Relaxed structures: CoAsTe

Films of CoAsTe with (001) faces were cut to different thicknesses. Each has the bulk's composition, and bare surfaces. The in-plane lattice was held at the bulk's, and all atoms relaxed.

CoAsTe (P213), relaxed in PBEsol:
{"group": "P2_13", "cell": {"a": 5.919}, "sites": [["As", "4a", 0.1227, 0.3773, 0.6227], ["Co", "4a", 0.2389, 0.7389, 0.7611], ["Te", "4a", 0.1211, 0.8789, 0.3789]]}

CoAsTe (P213), relaxed in r2SCAN+rVV10:
{"group": "P2_13", "cell": {"a": 5.965}, "sites": [["As", "4a", 0.1241, 0.3759, 0.6241], ["Co", "4a", 0.2395, 0.7395, 0.7605], ["Te", "4a", 0.1234, 0.8766, 0.3766]]}

The (001) surface of CoAsTe (P213), 5.9 Å film, relaxed in HSE06:
12
Lattice="5.9644 0 0 0 5.9644 0 0 0 17.4862" pbc="T T F"
Te 0.689 3.689 6.509
As 3.586 2.354 6.717
Co 1.613 1.494 7.41
Co 4.461 4.353 7.492
Te 5.255 0.723 7.855
As 2.289 5.231 7.914
Te 2.272 2.259 9.631
As 5.272 3.715 9.573
Co 1.478 4.594 9.995
Co 4.595 1.488 10.076
As 0.604 0.628 10.769
Te 3.672 5.258 10.977

The (001) surface of CoAsTe (P213), 5.9 Å film, relaxed in PBEsol:
12
Lattice="5.9194 0 0 0 5.9194 0 0 0 17.4862" pbc="T T F"
Te 0.652 3.587 6.519
As 3.524 2.373 6.804
Co 1.598 1.462 7.453
Co 4.434 4.298 7.522
Te 5.243 0.661 7.822
As 2.307 5.205 7.876
As 5.266 3.674 9.61
Te 2.283 2.299 9.664
Co 4.558 1.497 10.033
Co 1.474 4.581 9.964
As 0.565 0.586 10.683
Te 3.612 5.292 10.967

The (001) surface of CoAsTe (P213), 5.9 Å film, relaxed in r2SCAN:
12
Lattice="5.9889 0 0 0 5.9889 0 0 0 17.4862" pbc="T T F"
Te 0.675 3.677 6.495
As 3.582 2.397 6.748
Co 1.627 1.504 7.432
Co 4.484 4.361 7.507
Te 5.288 0.708 7.81
As 2.31 5.267 7.882
As 5.305 3.716 9.604
Te 2.293 2.287 9.676
Co 1.49 4.623 9.979
Co 4.622 1.49 10.055
As 0.587 0.597 10.738
Te 3.67 5.306 10.991

The (001) surface of CoAsTe (P213), 5.9 Å film, relaxed in r2SCAN+rVV10:
12
Lattice="5.9649 0 0 0 5.9649 0 0 0 17.4862" pbc="T T F"
Te 0.671 3.662 6.494
As 3.57 2.384 6.744
Co 1.619 1.495 7.428
Co 4.465 4.344 7.508
Te 5.267 0.704 7.821
As 2.302 5.245 7.885
As 5.285 3.702 9.601
Te 2.285 2.278 9.666
Co 1.483 4.603 9.978
Co 4.601 1.488 10.058
As 0.587 0.598 10.743
Te 3.654 5.286 10.992

The (001) surface of CoAsTe (P213), 8.9 Å film, relaxed in HSE06:
18
Lattice="5.9644 0 0 0 5.9644 0 0 0 20.446" pbc="T T F"
Te 0.571 3.686 6.471
As 3.47 2.35 6.663
Co 1.493 1.463 7.354
Co 4.344 4.355 7.478
Te 5.132 0.737 7.895
As 2.14 5.201 7.963
Te 2.254 2.24 9.505
As 5.251 3.706 9.508
Co 1.42 4.517 10.171
Co 4.545 1.535 10.275
As 0.713 0.724 10.938
Te 3.711 5.222 10.941
As 3.824 2.219 12.483
Te 0.833 3.719 12.551
Co 1.62 1.373 12.968
Co 4.472 4.446 13.092
As 2.494 5.332 13.783
Te 5.393 0.704 13.975

The (001) surface of CoAsTe (P213), 8.9 Å film, relaxed in PBEsol:
18
Lattice="5.9194 0 0 0 5.9194 0 0 0 20.446" pbc="T T F"
Te 0.456 3.588 6.5
As 3.353 2.406 6.742
Co 1.422 1.439 7.384
Co 4.258 4.32 7.573
Te 5.062 0.709 7.901
As 2.088 5.183 7.959
Te 2.259 2.252 9.507
As 5.248 3.65 9.529
Co 1.4 4.495 10.167
Co 4.52 1.535 10.279
As 0.671 0.691 10.917
Te 3.66 5.212 10.939
As 3.831 2.224 12.487
Te 0.857 3.668 12.545
Co 1.662 1.36 12.873
Co 4.498 4.399 13.062
As 2.566 5.366 13.704
Te 5.463 0.628 13.946

The (001) surface of CoAsTe (P213), 8.9 Å film, relaxed in r2SCAN:
18
Lattice="5.9889 0 0 0 5.9889 0 0 0 20.446" pbc="T T F"
Te 0.543 3.67 6.454
As 3.461 2.402 6.695
Co 1.499 1.473 7.358
Co 4.363 4.365 7.501
Te 5.163 0.727 7.859
As 2.154 5.232 7.93
Te 2.27 2.256 9.512
As 5.287 3.706 9.513
Co 1.419 4.539 10.164
Co 4.57 1.544 10.282
As 0.702 0.712 10.933
Te 3.719 5.251 10.934
As 3.835 2.238 12.516
Te 0.826 3.722 12.587
Co 1.626 1.371 12.945
Co 4.49 4.467 13.088
As 2.527 5.397 13.751
Te 5.446 0.675 13.992

The (001) surface of CoAsTe (P213), 8.9 Å film, relaxed in r2SCAN+rVV10:
18
Lattice="5.9649 0 0 0 5.9649 0 0 0 20.446" pbc="T T F"
Te 0.537 3.656 6.458
As 3.447 2.39 6.697
Co 1.489 1.464 7.363
Co 4.342 4.35 7.508
Te 5.141 0.724 7.873
As 2.144 5.212 7.94
Te 2.262 2.248 9.51
As 5.266 3.691 9.514
Co 1.414 4.521 10.164
Co 4.551 1.539 10.282
As 0.699 0.709 10.932
Te 3.703 5.231 10.936
As 3.821 2.229 12.506
Te 0.824 3.707 12.573
Co 1.623 1.367 12.938
Co 4.476 4.447 13.083
As 2.518 5.373 13.749
Te 5.427 0.674 13.988

The (001) surface of CoAsTe (P213), 11.8 Å film, relaxed in HSE06:
24
Lattice="5.9644 0 0 0 5.9644 0 0 0 23.4057" pbc="T T F"
Te 0.637 3.707 6.45
As 3.537 2.359 6.643
Co 1.555 1.481 7.335
Co 4.406 4.374 7.451
Te 5.194 0.753 7.893
As 2.207 5.222 7.947
Te 2.306 2.25 9.49
As 5.301 3.728 9.482
Co 1.476 4.539 10.147
Co 4.591 1.549 10.264
As 0.797 0.744 10.954
Te 3.78 5.225 10.951
As 3.779 2.238 12.452
Te 0.798 3.722 12.455
Co 1.609 1.433 13.142
Co 4.459 4.408 13.259
Te 5.288 0.732 13.916
As 2.319 5.219 13.923
Te 2.212 2.23 15.513
As 5.189 3.725 15.459
Co 1.424 4.573 15.955
Co 4.537 1.501 16.07
As 0.555 0.623 16.763
Te 3.619 5.239 16.956

The (001) surface of CoAsTe (P213), 11.8 Å film, relaxed in PBEsol:
24
Lattice="5.9194 0 0 0 5.9194 0 0 0 23.4057" pbc="T T F"
Te 0.567 3.606 6.481
As 3.463 2.397 6.726
Co 1.522 1.448 7.368
Co 4.358 4.334 7.516
Te 5.163 0.717 7.926
As 2.195 5.19 7.958
Te 2.329 2.251 9.497
As 5.307 3.679 9.497
Co 1.481 4.508 10.156
Co 4.584 1.542 10.29
As 0.795 0.718 10.97
Te 3.753 5.202 10.972
As 3.754 2.241 12.436
Te 0.794 3.678 12.434
Co 1.625 1.418 13.115
Co 4.441 4.371 13.25
Te 5.288 0.709 13.909
As 2.347 5.2 13.909
As 5.154 3.69 15.447
Te 2.203 2.243 15.48
Co 1.398 4.545 15.889
Co 4.482 1.511 16.038
As 0.503 0.563 16.68
Te 3.527 5.273 16.925

The (001) surface of CoAsTe (P213), 11.8 Å film, relaxed in r2SCAN:
24
Lattice="5.9889 0 0 0 5.9889 0 0 0 23.4057" pbc="T T F"
Te 0.616 3.696 6.422
As 3.535 2.405 6.657
Co 1.566 1.49 7.329
Co 4.429 4.384 7.453
Te 5.227 0.745 7.857
As 2.224 5.25 7.913
Te 2.322 2.265 9.485
As 5.331 3.738 9.477
Co 1.481 4.56 10.137
Co 4.615 1.558 10.265
As 0.795 0.741 10.951
Te 3.792 5.251 10.952
As 3.79 2.253 12.455
Te 0.797 3.732 12.454
Co 1.62 1.437 13.141
Co 4.475 4.423 13.269
Te 5.317 0.73 13.92
As 2.337 5.246 13.929
Te 2.233 2.249 15.549
As 5.219 3.734 15.492
Co 1.434 4.599 15.952
Co 4.561 1.505 16.077
As 0.541 0.59 16.749
Te 3.61 5.287 16.983

The (001) surface of CoAsTe (P213), 11.8 Å film, relaxed in r2SCAN+rVV10:
24
Lattice="5.9649 0 0 0 5.9649 0 0 0 23.4057" pbc="T T F"
Te 0.612 3.681 6.433
As 3.522 2.391 6.666
Co 1.558 1.481 7.339
Co 4.41 4.368 7.465
Te 5.207 0.74 7.876
As 2.217 5.228 7.928
Te 2.315 2.256 9.49
As 5.311 3.722 9.483
Co 1.475 4.541 10.143
Co 4.597 1.552 10.27
As 0.791 0.737 10.955
Te 3.775 5.232 10.957
Te 0.793 3.716 12.449
As 3.774 2.245 12.45
Co 1.614 1.431 13.135
Co 4.458 4.406 13.263
Te 5.297 0.726 13.916
As 2.329 5.226 13.923
Te 2.225 2.242 15.53
As 5.199 3.719 15.478
Co 1.427 4.579 15.941
Co 4.54 1.502 16.067
As 0.54 0.591 16.74
Te 3.595 5.266 16.973

The (001) surface of CoAsTe (P213), 14.8 Å film, relaxed in HSE06:
30
Lattice="5.9644 0 0 0 5.9644 0 0 0 26.3655" pbc="T T F"
Te 0.574 3.699 6.44
As 3.475 2.349 6.632
Co 1.492 1.471 7.324
Co 4.343 4.364 7.442
Te 5.13 0.743 7.882
As 2.144 5.212 7.937
Te 2.242 2.238 9.478
As 5.236 3.72 9.473
Co 1.415 4.528 10.136
Co 4.529 1.537 10.249
As 0.729 0.729 10.941
Te 3.716 5.217 10.948
As 3.728 2.227 12.436
Te 0.742 3.715 12.443
Co 1.552 1.419 13.119
Co 4.413 4.402 13.246
Te 5.222 0.733 13.923
As 2.236 5.209 13.93
Te 2.248 2.235 15.418
As 5.235 3.711 15.425
Co 1.435 4.52 16.117
Co 4.549 1.546 16.229
As 0.729 0.737 16.893
Te 3.722 5.22 16.887
As 3.82 2.229 18.429
Te 0.834 3.725 18.484
Co 1.622 1.382 18.924
Co 4.473 4.453 19.041
As 2.49 5.331 19.734
Te 5.39 0.716 19.926

The (001) surface of CoAsTe (P213), 14.8 Å film, relaxed in PBEsol:
30
Lattice="5.9194 0 0 0 5.9194 0 0 0 26.3655" pbc="T T F"
Te 0.482 3.605 6.484
As 3.374 2.396 6.722
Co 1.436 1.445 7.37
Co 4.271 4.331 7.52
Te 5.077 0.712 7.922
As 2.108 5.188 7.963
Te 2.243 2.245 9.497
As 5.216 3.676 9.5
Co 1.396 4.502 10.158
Co 4.5 1.533 10.28
As 0.702 0.707 10.967
Te 3.666 5.2 10.986
As 3.687 2.226 12.43
Te 0.716 3.671 12.431
Co 1.545 1.406 13.107
Co 4.374 4.365 13.259
Te 5.203 0.711 13.935
As 2.232 5.185 13.935
Te 2.254 2.24 15.38
As 5.217 3.667 15.399
Co 1.42 4.492 16.086
Co 4.523 1.542 16.208
As 0.704 0.716 16.866
Te 3.676 5.205 16.868
As 3.811 2.228 18.403
Te 0.843 3.672 18.444
Co 1.648 1.371 18.845
Co 4.483 4.405 18.995
As 2.545 5.356 19.643
Te 5.438 0.645 19.881

The (001) surface of CoAsTe (P213), 14.8 Å film, relaxed in r2SCAN:
30
Lattice="5.9889 0 0 0 5.9889 0 0 0 26.3655" pbc="T T F"
Te 0.55 3.688 6.407
As 3.468 2.396 6.637
Co 1.5 1.48 7.313
Co 4.362 4.375 7.439
Te 5.161 0.735 7.838
As 2.158 5.241 7.898
Te 2.258 2.253 9.468
As 5.263 3.729 9.46
Co 1.418 4.549 10.12
Co 4.552 1.545 10.241
As 0.726 0.725 10.933
Te 3.726 5.244 10.942
As 3.741 2.237 12.433
Te 0.739 3.725 12.434
Co 1.56 1.422 13.114
Co 4.429 4.416 13.251
Te 5.249 0.73 13.932
As 2.248 5.231 13.932
Te 2.263 2.25 15.423
As 5.263 3.72 15.433
Co 1.437 4.539 16.124
Co 4.571 1.555 16.246
As 0.726 0.734 16.905
Te 3.731 5.247 16.898
As 3.831 2.246 18.468
Te 0.828 3.729 18.528
Co 1.626 1.38 18.927
Co 4.489 4.475 19.053
As 2.521 5.39 19.728
Te 5.439 0.694 19.959

The (001) surface of CoAsTe (P213), 14.8 Å film, relaxed in r2SCAN+rVV10:
30
Lattice="5.9649 0 0 0 5.9649 0 0 0 26.3655" pbc="T T F"
Te 0.547 3.674 6.423
As 3.456 2.383 6.652
Co 1.492 1.471 7.328
Co 4.344 4.359 7.456
Te 5.141 0.731 7.863
As 2.151 5.22 7.918
Te 2.25 2.245 9.479
As 5.243 3.714 9.473
Co 1.412 4.531 10.131
Co 4.534 1.54 10.253
As 0.721 0.722 10.943
Te 3.709 5.225 10.954
As 3.725 2.23 12.434
Te 0.735 3.709 12.435
Co 1.554 1.417 13.114
Co 4.411 4.399 13.251
Te 5.23 0.726 13.931
As 2.24 5.213 13.931
Te 2.256 2.243 15.412
As 5.244 3.704 15.423
Co 1.431 4.522 16.113
Co 4.553 1.549 16.234
As 0.722 0.731 16.892
Te 3.715 5.227 16.887
As 3.814 2.237 18.447
Te 0.824 3.713 18.502
Co 1.621 1.377 18.909
Co 4.473 4.454 19.037
As 2.509 5.366 19.713
Te 5.418 0.691 19.942
